Relaxed structures: VNi2

In VNi2, every Ni atom was replaced by Ag or Pt. Each began in the structure of VNi2, and the atoms and the lattice relaxed within its symmetry.

VPt2 (Immm), held on the lattice of VNi2, relaxed in PBEsol (VASP):
{"group": "Immm", "cell": {"a": 2.496, "b": 3.521, "c": 7.503}, "sites": [["Pt", "4i", 0, 0, 0.3372], ["V", "2a", 0, 0, 0]]}
